Relaxed structures: Ba2MgSbO6

In Ba2MgSbO6, one Sb atom in 4 was replaced by Mn, As or Bi. All runs used one cell of 40 atoms, in which the atoms and the lattice relaxed.

Ba2MgSbO6 (Fm-3m), relaxed in HSE06:
{"group": "Fm-3m", "cell": {"a": 8.182}, "sites": [["Ba", "8c", 0.25, 0.25, 0.25], ["Mg", "4a", 0, 0, 0], ["O", "24e", 0, 0, 0.2579], ["Sb", "4b", 0, 0, 0.5]]}

Ba2MgSbO6 (Fm-3m), relaxed in HSE03:
{"group": "Fm-3m", "cell": {"a": 8.186}, "sites": [["Ba", "8c", 0.25, 0.25, 0.25], ["Mg", "4a", 0, 0, 0], ["O", "24e", 0, 0, 0.2579], ["Sb", "4b", 0, 0, 0.5]]}

Mn substituting for Sb in Ba2MgSbO6 (Fm-3m), 1 in 4, spin-polarized, relaxed in r2SCAN:
{"group": "Pm-3m", "cell": {"a": 8.14}, "sites": [["Ba", "8g", 0.2519, 0.2519, 0.2519], ["Mg", "1a", 0, 0, 0], ["Mg", "3c", 0, 0.5, 0.5], ["Mn", "1b", 0.5, 0.5, 0.5], ["O", "6e", 0, 0, 0.2571], ["O", "6f", 0.2704, 0.5, 0.5], ["O", "12h", 0, 0.245, 0.5], ["Sb", "3d", 0, 0, 0.5]]}

Mn substituting for Sb in Ba2MgSbO6 (Fm-3m), 1 in 4, spin-polarized, relaxed in PBEsol (doubtful):
{"group": "Pm-3m", "cell": {"a": 8.087}, "sites": [["Ba", "8g", 0.2524, 0.2524, 0.2524], ["Mg", "1a", 0, 0, 0], ["Mg", "3c", 0, 0.5, 0.5], ["Mn", "1b", 0.5, 0.5, 0.5], ["O", "6e", 0, 0, 0.2556], ["O", "6f", 0.2747, 0.5, 0.5], ["O", "12h", 0, 0.2471, 0.5], ["Sb", "3d", 0, 0, 0.5]]}

Mn substituting for Sb in Ba2MgSbO6 (Fm-3m), 1 in 4, spin-polarized, relaxed in HSE06:
{"group": "Pm-3m", "cell": {"a": 8.147}, "sites": [["Ba", "8g", 0.2491, 0.2491, 0.2491], ["Mg", "1a", 0, 0, 0], ["Mg", "3c", 0, 0.5, 0.5], ["Mn", "1b", 0.5, 0.5, 0.5], ["O", "6e", 0, 0, 0.2578], ["O", "6f", 0.2709, 0.5, 0.5], ["O", "12h", 0, 0.2442, 0.5], ["Sb", "3d", 0, 0, 0.5]]}

Mn substituting for Sb in Ba2MgSbO6 (Fm-3m), 1 in 4, spin-polarized, relaxed in HSE03:
{"group": "Pm-3m", "cell": {"a": 8.15}, "sites": [["Ba", "8g", 0.2492, 0.2492, 0.2492], ["Mg", "1a", 0, 0, 0], ["Mg", "3c", 0, 0.5, 0.5], ["Mn", "1b", 0.5, 0.5, 0.5], ["O", "6e", 0, 0, 0.2577], ["O", "6f", 0.2705, 0.5, 0.5], ["O", "12h", 0, 0.2442, 0.5], ["Sb", "3d", 0, 0, 0.5]]}

As substituting for Sb in Ba2MgSbO6 (Fm-3m), 1 in 4, relaxed in r2SCAN:
{"group": "Pm-3m", "cell": {"a": 8.148}, "sites": [["As", "1b", 0.5, 0.5, 0.5], ["Ba", "8g", 0.251, 0.251, 0.251], ["Mg", "1a", 0, 0, 0], ["Mg", "3c", 0, 0.5, 0.5], ["O", "6e", 0, 0, 0.2573], ["O", "6f", 0.2733, 0.5, 0.5], ["O", "12h", 0, 0.245, 0.5], ["Sb", "3d", 0, 0, 0.5]]}

As substituting for Sb in Ba2MgSbO6 (Fm-3m), 1 in 4, relaxed in PBEsol:
{"group": "Pm-3m", "cell": {"a": 8.114}, "sites": [["As", "1b", 0.5, 0.5, 0.5], ["Ba", "8g", 0.251, 0.251, 0.251], ["Mg", "1a", 0, 0, 0], ["Mg", "3c", 0, 0.5, 0.5], ["O", "6e", 0, 0, 0.256], ["O", "6f", 0.2717, 0.5, 0.5], ["O", "12h", 0, 0.2462, 0.5], ["Sb", "3d", 0, 0, 0.5]]}

As substituting for Sb in Ba2MgSbO6 (Fm-3m), 1 in 4, relaxed in HSE06:
{"group": "Pm-3m", "cell": {"a": 8.135}, "sites": [["As", "1b", 0.5, 0.5, 0.5], ["Ba", "8g", 0.2505, 0.2505, 0.2505], ["Mg", "1a", 0, 0, 0], ["Mg", "3c", 0, 0.5, 0.5], ["O", "6e", 0, 0, 0.258], ["O", "6f", 0.2747, 0.5, 0.5], ["O", "12h", 0, 0.2445, 0.5], ["Sb", "3d", 0, 0, 0.5]]}

Bi substituting for Sb in Ba2MgSbO6 (Fm-3m), 1 in 4, relaxed in r2SCAN:
{"group": "Pm-3m", "cell": {"a": 8.234}, "sites": [["Ba", "8g", 0.2491, 0.2491, 0.2491], ["Bi", "1b", 0.5, 0.5, 0.5], ["Mg", "1a", 0, 0, 0], ["Mg", "3c", 0, 0.5, 0.5], ["O", "6e", 0, 0, 0.2574], ["O", "6f", 0.2472, 0.5, 0.5], ["O", "12h", 0, 0.2414, 0.5], ["Sb", "3d", 0, 0, 0.5]]}

Bi substituting for Sb in Ba2MgSbO6 (Fm-3m), 1 in 4, relaxed in PBEsol:
{"group": "Pm-3m", "cell": {"a": 8.199}, "sites": [["Ba", "8g", 0.2491, 0.2491, 0.2491], ["Bi", "1b", 0.5, 0.5, 0.5], ["Mg", "1a", 0, 0, 0], ["Mg", "3c", 0, 0.5, 0.5], ["O", "6e", 0, 0, 0.2561], ["O", "6f", 0.2464, 0.5, 0.5], ["O", "12h", 0, 0.2428, 0.5], ["Sb", "3d", 0, 0, 0.5]]}

Bi substituting for Sb in Ba2MgSbO6 (Fm-3m), 1 in 4, relaxed in HSE06:
{"group": "Pm-3m", "cell": {"a": 8.219}, "sites": [["Ba", "8g", 0.2486, 0.2486, 0.2486], ["Bi", "1b", 0.5, 0.5, 0.5], ["Mg", "1a", 0, 0, 0], ["Mg", "3c", 0, 0.5, 0.5], ["O", "6e", 0, 0, 0.2581], ["O", "6f", 0.2484, 0.5, 0.5], ["O", "12h", 0, 0.2407, 0.5], ["Sb", "3d", 0, 0, 0.5]]}
